Magnetic moments of Gd2NCl2I (Pbcn)

The starting structure is that of Gd2NCl3 (Pbcn), with the Cl on one of its sites replaced by I.

VASP relaxed the atoms and the lattice in PBE+U, with PBE PAW potentials (N, Cl, I, Gd), a 520 eV cutoff, Gaussian smearing of 0.05 eV, U = 6 eV on Gd f and 2×3×4 k-points along the computed cell's own vectors. The spins are collinear and spin–orbit coupling is left out, so no moment has an orbital part. An atom's moment is the part within a sphere round it, so the atoms' moments needn't add up to the cell's. In a test, a search of spin orders like the one below ended with antiparallel spins for three in four known antiferromagnets, and with parallel ones for seven in eight ferromagnets.

Computing times, on virtual CPUs of a shared server
Method | k-points | Work | Runs | Total CPU time
PBE+U (VASP) | 2×3×4 | 1 cell of 24 atoms, relaxed | 5 | 33 h
A total includes any relaxation, mostly from another method's geometry, and further runs for band edges, spin states, other properties or references, whose cells and meshes can differ.

The atoms moved far, or the cell changed much in shape, as it relaxed. So its bonds may not be those of the starting structure. The PBE+U formation energy is against the pure elements, each relaxed by the same method. It includes the fitted corrections of Wang et al. (2021) that the Materials Project uses: −0.361 eV for each N, −0.614 eV for each Cl and −0.379 eV for each I. In a test on known compounds, such values lay typically 0.05 eV per atom from measured enthalpies, and over 0.18 in one case of ten. It doesn't show whether the crystal is stable against other compounds.

The crystal is orthorhombic (Pbcn). Its 24-atom cell in JSON:
{"lattice_angstrom": [[12.3352, 0.0, 0.0], [0.0, 8.9908, 0.0], [0.0, 0.0, 6.1111]], "species": ["N", "N", "N", "N", "Cl", "Cl", "Cl", "Cl", "Cl", "Cl", "Cl", "Cl", "I", "I", "I", "I", "Gd", "Gd", "Gd", "Gd", "Gd", "Gd", "Gd", "Gd"], "fractional": [[0.5, 0.4779, 0.75], [0.0, 0.0221, 0.25], [0.5, 0.5221, 0.25], [0.0, 0.9779, 0.75], [0.7527, 0.1179, 0.8963], [0.7473, 0.3821, 0.3963], [0.2473, 0.1179, 0.6037], [0.2527, 0.3821, 0.1037], [0.7473, 0.6179, 0.8963], [0.7527, 0.8821, 0.3963], [0.2527, 0.6179, 0.6037], [0.2473, 0.8821, 0.1037], [0.0, 0.379, 0.75], [0.5, 0.121, 0.25], [0.0, 0.621, 0.25], [0.5, 0.879, 0.75], [0.6071, 0.3833, 0.0236], [0.8929, 0.1167, 0.5236], [0.3929, 0.3833, 0.4764], [0.1071, 0.1167, 0.9764], [0.3929, 0.6167, 0.9764], [0.1071, 0.8833, 0.4764], [0.6071, 0.6167, 0.5236], [0.8929, 0.8833, 0.0236]]}

Spin moments in μB, in the same order of atoms:
PBE+U: 0.00 0.00 0.00 0.00 0.00 0.00 0.00 0.00 0.00 0.00 0.00 0.00 0.00 0.00 0.00 0.00 6.86 −6.86 −6.86 6.86 6.86 −6.86 −6.86 6.86

Net spin moment of the 24-atom cell: PBE+U gives 0.00 μB
Formation energy: PBE+U gives −2.187 eV/atom
Volume: PBE+U gives 28.24 Å³ per atom

In PBE+U the state given has antiparallel spins that cancel, and a gap at the computed k-points. Its spins started with sizes of 7 μB on Gd. The crystal was first relaxed from a start with parallel spins, and two other patterns of signs were then tried at that geometry. The lower lay 2 meV per atom of Gd below the first state, so it was relaxed in its turn and is the one given. The first had parallel spins, with a net moment of 56.00 μB for this cell. So small a difference leaves the true order open. The relaxation kept the symmetry of the atoms and their starting spins. Any distortions of under 0.02 Å were then averaged out.